Computed properties of GaSeS (P-1)

This crystal was modelled from BSeS (P-1) by replacing B by Ga.

Method
r2SCAN+D3(BJ): meta-GGA DFT (our DFT code), gave the structure
DD-RSH-CAM: dielectric-dependent hybrid DFT (VASP), at the r2SCAN+D3(BJ) geometry
rVV10: plane-wave DFT (our DFT code), relaxed for itself

Computing times, on virtual CPUs of a shared AMD EPYC server
Method | k-points | One run
r2SCAN+D3(BJ) (our DFT code) | 6×4×4 | 48 s on 1 CPU
r2SCAN+D3(BJ) (VASP) | 6×4×4 | not given
rVV10 (our DFT code) | 6×4×4 | 37 s on 1 CPU
HSE06+D3 (VASP) | 4×3×3 | not given
DD-RSH-CAM (VASP) | 3×2×2 | not given
One run is the wall time to compute the 6-atom cell from scratch, at fixed geometry with those k-points, plus any analysis of its bands, orbitals and charges, which differs between methods. One run of DD-RSH-CAM (VASP) leaves out the run for its permittivity. Semilocal runs correct the energies, forces and stresses of HSE06+D3 (VASP) for a coarse k-mesh, and a single run's time leaves them out.

The cell's proportions changed by 31% as it relaxed. The DD-RSH-CAM k-mesh misses a band edge, which was reached by a step of 0.55 eV along the r2SCAN+D3(BJ) bands. The formation energy's elemental references include the S8 molecule. DD-RSH-CAM is a range-separated dielectric-dependent hybrid on PBE, with full exact exchange at short range and a share 1/ε∞ at long range. Its range is here the published mean, and isn't fitted. By the cell's electronic permittivity in r2SCAN, 1/ε∞ is 12.6%.

Structure
data_GaSeS
_symmetry_space_group_name_H-M 'P-1'
_symmetry_Int_Tables_number 2
_cell_length_a 3.797
_cell_length_b 5.707
_cell_length_c 6.722
_cell_angle_alpha 82.01
_cell_angle_beta 89.73
_cell_angle_gamma 71.83
loop_
_atom_site_label
_atom_site_fract_x
_atom_site_fract_y
_atom_site_fract_z
Ga1 0.0517 0.8902 0.3163
S1 0.1276 0.7081 0.6355
Se1 0.5997 0.7917 0.1003

Properties
Property | Method and value
Band gap (eV) | r2SCAN+D3(BJ) gives 1.03, DD-RSH-CAM gives 1.82, rVV10 gives 0.48
Formation energy (eV/atom) | r2SCAN+D3(BJ) gives −0.590, rVV10 gives −0.499
Volume per atom (Å³) | r2SCAN+D3(BJ) gives 22.83, rVV10 gives 23.89
Bulk modulus (GPa) | r2SCAN+D3(BJ) gives 33

In r2SCAN+D3(BJ) the gap is indirect; the valence edge is mainly S p.

Stability
At 0 K, r2SCAN+D3(BJ) in the program VASP finds almost no stiffness against one strain, though local-orbital LDA in the program CP2K finds no imaginary vibration at the zone centre. The hybrid HSE06+D3 in the program VASP relaxes the crystal into a higher symmetry, or very nearly so.